Relaxed structures: SrAl2Te4

Biaxial strain was applied to SrAl2Te4 in the (001) plane. Positive strain is tensile. Indices refer to the conventional cell of the ordered crystal (I422). The atoms and the rest of the lattice relaxed, so that the only stress is the imposed one.

SrAl2Te4 (I422), relaxed in rVV10 (Quantum ESPRESSO):
{"group": "I422", "cell": {"a": 8.381, "c": 6.766}, "sites": [["Al", "4c", 0, 0.5, 0], ["Sr", "2a", 0, 0, 0], ["Te", "8j", 0.1747, 0.3253, 0.75]]}

SrAl2Te4 (I422), relaxed in r2SCAN-L (VASP):
{"group": "I422", "cell": {"a": 8.365, "c": 6.711}, "sites": [["Al", "4c", 0, 0.5, 0], ["Sr", "2a", 0, 0, 0], ["Te", "8j", 0.1711, 0.3289, 0.75]]}

SrAl2Te4 (I422), relaxed in WC (SIESTA):
{"group": "I422", "cell": {"a": 8.223, "c": 6.683}, "sites": [["Al", "4c", 0, 0.5, 0], ["Sr", "2a", 0, 0, 0], ["Te", "8j", 0.1773, 0.3227, 0.75]]}

SrAl2Te4 (I422), -0.75% biaxial strain in the (001) plane, relaxed in r2SCAN (our DFT code):
{"group": "I422", "cell": {"a": 8.338, "c": 6.737}, "sites": [["Al", "4c", 0, 0.5, 0], ["Sr", "2a", 0, 0, 0], ["Te", "8j", 0.1715, 0.3285, 0.75]]}

SrAl2Te4 (I422), -0.75% biaxial strain in the (001) plane, relaxed in PBEsol (VASP):
{"group": "I422", "cell": {"a": 8.15, "c": 6.668}, "sites": [["Al", "4c", 0, 0.5, 0], ["Sr", "2a", 0, 0, 0], ["Te", "8j", 0.1773, 0.3227, 0.75]]}

SrAl2Te4 (I422), -0.75% biaxial strain in the (001) plane, relaxed in rVV10 (Quantum ESPRESSO):
{"group": "I422", "cell": {"a": 8.318, "c": 6.791}, "sites": [["Al", "4c", 0, 0.5, 0], ["Sr", "2a", 0, 0, 0], ["Te", "8j", 0.1755, 0.3245, 0.75]]}

SrAl2Te4 (I422), -0.75% biaxial strain in the (001) plane, relaxed in r2SCAN-L (VASP):
{"group": "I422", "cell": {"a": 8.302, "c": 6.733}, "sites": [["Al", "4c", 0, 0.5, 0], ["Sr", "2a", 0, 0, 0], ["Te", "8j", 0.1719, 0.3281, 0.75]]}

SrAl2Te4 (I422), -0.75% biaxial strain in the (001) plane, relaxed in WC (SIESTA):
{"group": "I422", "cell": {"a": 8.162, "c": 6.705}, "sites": [["Al", "4c", 0, 0.5, 0], ["Sr", "2a", 0, 0, 0], ["Te", "8j", 0.178, 0.322, 0.75]]}

SrAl2Te4 (I422), -1.5% biaxial strain in the (001) plane, relaxed in r2SCAN (our DFT code):
{"group": "I422", "cell": {"a": 8.275, "c": 6.759}, "sites": [["Al", "4c", 0, 0.5, 0], ["Sr", "2a", 0, 0, 0], ["Te", "8j", 0.1724, 0.3276, 0.75]]}

SrAl2Te4 (I422), -1.5% biaxial strain in the (001) plane, relaxed in PBEsol (VASP):
{"group": "I422", "cell": {"a": 8.089, "c": 6.691}, "sites": [["Al", "4c", 0, 0.5, 0], ["Sr", "2a", 0, 0, 0], ["Te", "8j", 0.1781, 0.3219, 0.75]]}

SrAl2Te4 (I422), -1.5% biaxial strain in the (001) plane, relaxed in rVV10 (Quantum ESPRESSO):
{"group": "I422", "cell": {"a": 8.255, "c": 6.816}, "sites": [["Al", "4c", 0, 0.5, 0], ["Sr", "2a", 0, 0, 0], ["Te", "8j", 0.1762, 0.3238, 0.75]]}

SrAl2Te4 (I422), -1.5% biaxial strain in the (001) plane, relaxed in r2SCAN-L (VASP):
{"group": "I422", "cell": {"a": 8.24, "c": 6.755}, "sites": [["Al", "4c", 0, 0.5, 0], ["Sr", "2a", 0, 0, 0], ["Te", "8j", 0.1727, 0.3273, 0.75]]}

SrAl2Te4 (I422), -1.5% biaxial strain in the (001) plane, relaxed in WC (SIESTA):
{"group": "I422", "cell": {"a": 8.1, "c": 6.73}, "sites": [["Al", "4c", 0, 0.5, 0], ["Sr", "2a", 0, 0, 0], ["Te", "8j", 0.1789, 0.3211, 0.75]]}

SrAl2Te4 (I422), -2.25% biaxial strain in the (001) plane, relaxed in r2SCAN (our DFT code):
{"group": "I422", "cell": {"a": 8.212, "c": 6.78}, "sites": [["Al", "4c", 0, 0.5, 0], ["Sr", "2a", 0, 0, 0], ["Te", "8j", 0.1732, 0.3268, 0.75]]}

SrAl2Te4 (I422), -2.25% biaxial strain in the (001) plane, relaxed in PBEsol (VASP):
{"group": "I422", "cell": {"a": 8.027, "c": 6.715}, "sites": [["Al", "4c", 0, 0.5, 0], ["Sr", "2a", 0, 0, 0], ["Te", "8j", 0.179, 0.321, 0.75]]}

SrAl2Te4 (I422), -2.25% biaxial strain in the (001) plane, relaxed in rVV10 (Quantum ESPRESSO):
{"group": "I422", "cell": {"a": 8.192, "c": 6.841}, "sites": [["Al", "4c", 0, 0.5, 0], ["Sr", "2a", 0, 0, 0], ["Te", "8j", 0.177, 0.323, 0.75]]}

SrAl2Te4 (I422), -2.25% biaxial strain in the (001) plane, relaxed in r2SCAN-L (VASP):
{"group": "I422", "cell": {"a": 8.177, "c": 6.777}, "sites": [["Al", "4c", 0, 0.5, 0], ["Sr", "2a", 0, 0, 0], ["Te", "8j", 0.1735, 0.3265, 0.75]]}

SrAl2Te4 (I422), -2.25% biaxial strain in the (001) plane, relaxed in WC (SIESTA):
{"group": "I422", "cell": {"a": 8.038, "c": 6.754}, "sites": [["Al", "4c", 0, 0.5, 0], ["Sr", "2a", 0, 0, 0], ["Te", "8j", 0.1797, 0.3203, 0.75]]}

SrAl2Te4 (I422), -2.25% biaxial strain in the (001) plane, other dimensions held, relaxed in r2SCAN (our DFT code):
{"group": "I422", "cell": {"a": 8.212, "c": 6.717}, "sites": [["Al", "4c", 0, 0.5, 0], ["Sr", "2a", 0, 0, 0], ["Te", "8j", 0.1737, 0.3263, 0.75]]}

SrAl2Te4 (I422), -2.25% biaxial strain in the (001) plane, other dimensions held, relaxed in PBEsol (VASP):
{"group": "I422", "cell": {"a": 8.027, "c": 6.646}, "sites": [["Al", "4c", 0, 0.5, 0], ["Sr", "2a", 0, 0, 0], ["Te", "8j", 0.1796, 0.3204, 0.75]]}

SrAl2Te4 (I422), -2.25% biaxial strain in the (001) plane, other dimensions held, relaxed in rVV10 (Quantum ESPRESSO):
{"group": "I422", "cell": {"a": 8.192, "c": 6.767}, "sites": [["Al", "4c", 0, 0.5, 0], ["Sr", "2a", 0, 0, 0], ["Te", "8j", 0.1776, 0.3224, 0.75]]}

SrAl2Te4 (I422), -2.25% biaxial strain in the (001) plane, other dimensions held, relaxed in r2SCAN-L (VASP):
{"group": "I422", "cell": {"a": 8.177, "c": 6.71}, "sites": [["Al", "4c", 0, 0.5, 0], ["Sr", "2a", 0, 0, 0], ["Te", "8j", 0.1741, 0.3259, 0.75]]}

SrAl2Te4 (I422), -2.25% biaxial strain in the (001) plane, other dimensions held, relaxed in WC (SIESTA):
{"group": "I422", "cell": {"a": 8.038, "c": 6.681}, "sites": [["Al", "4c", 0, 0.5, 0], ["Sr", "2a", 0, 0, 0], ["Te", "8j", 0.1803, 0.3197, 0.75]]}
